Relaxed structures: Se

The crystal structure of Se was changed from C2/m to P3121, P3221, R-3m or Pmc21. The composition was held, and the atoms and the lattice relaxed within each structure's symmetry.

Se (C2/m), unstable to distortion according to a learned potential, relaxed in PBE+D3(BJ) (GPAW):
{"group": "C2/m", "cell": {"a": 6.729, "b": 3.79, "c": 5.166, "beta": 91.26}, "sites": [["Se", "2a", 0, 0, 0], ["Se", "4i", 0.1906, 0.5, 0.6602]]}

Se (C2/m), unstable to distortion according to a learned potential, relaxed in LDA (our DFT code):
{"group": "C2/m", "cell": {"a": 6.643, "b": 3.77, "c": 5.124, "beta": 90.99}, "sites": [["Se", "2a", 0, 0, 0], ["Se", "4i", 0.1888, 0.5, 0.6608]]}

Se (C2/m), unstable to distortion according to a learned potential, relaxed in r2SCAN+rVV10 (VASP):
{"group": "C2/m", "cell": {"a": 6.858, "b": 3.789, "c": 5.21, "beta": 92.16}, "sites": [["Se", "2a", 0, 0, 0], ["Se", "4i", 0.1972, 0.5, 0.6563]]}

Se (P3121), relaxed in PBE+D3(BJ) (GPAW):
{"group": "P3_121", "cell": {"a": 4.041, "c": 5.134}, "sites": [["Se", "3a", 0, 0.2495, "2/3"]]}

Se (P3221), relaxed in PBE+D3(BJ) (GPAW):
{"group": "P3_221", "cell": {"a": 4.041, "c": 5.134}, "sites": [["Se", "3a", 0, 0.2495, "1/3"]]}

Se (P3221), relaxed in LDA (our DFT code):
{"group": "P3_221", "cell": {"a": 3.945, "c": 5.122}, "sites": [["Se", "3a", 0, 0.2555, "1/3"]]}

Se (Pm-3m), relaxed in PBE+D3(BJ) (GPAW):
{"group": "Pm-3m", "cell": {"a": 2.789}, "sites": [["Se", "1b", 0.5, 0.5, 0.5]]}

Se (Pm-3m), relaxed in r2SCAN+rVV10 (VASP):
{"group": "Pm-3m", "cell": {"a": 2.803}, "sites": [["Se", "1b", 0.5, 0.5, 0.5]]}

Se (Pbam), relaxed in PBE+D3(BJ) (GPAW):
{"group": "Pbam", "cell": {"a": 3.979, "b": 7.951, "c": 2.774}, "sites": [["Se", "4h", 0.2173, 0.8765, 0.5]]}

Se (Pbam), relaxed in LDA (our DFT code):
{"group": "Pbam", "cell": {"a": 3.929, "b": 7.89, "c": 2.758}, "sites": [["Se", "4h", 0.2215, 0.8762, 0.5]]}

Se (Pbam), relaxed in r2SCAN+rVV10 (VASP) (doubtful: it relaxed to a cell whose proportions differ from the given one's by over 8%):
{"group": "Pbam", "cell": {"a": 4.201, "b": 8.743, "c": 2.689}, "sites": [["Se", "4h", 0.1499, 0.8825, 0.5]]}
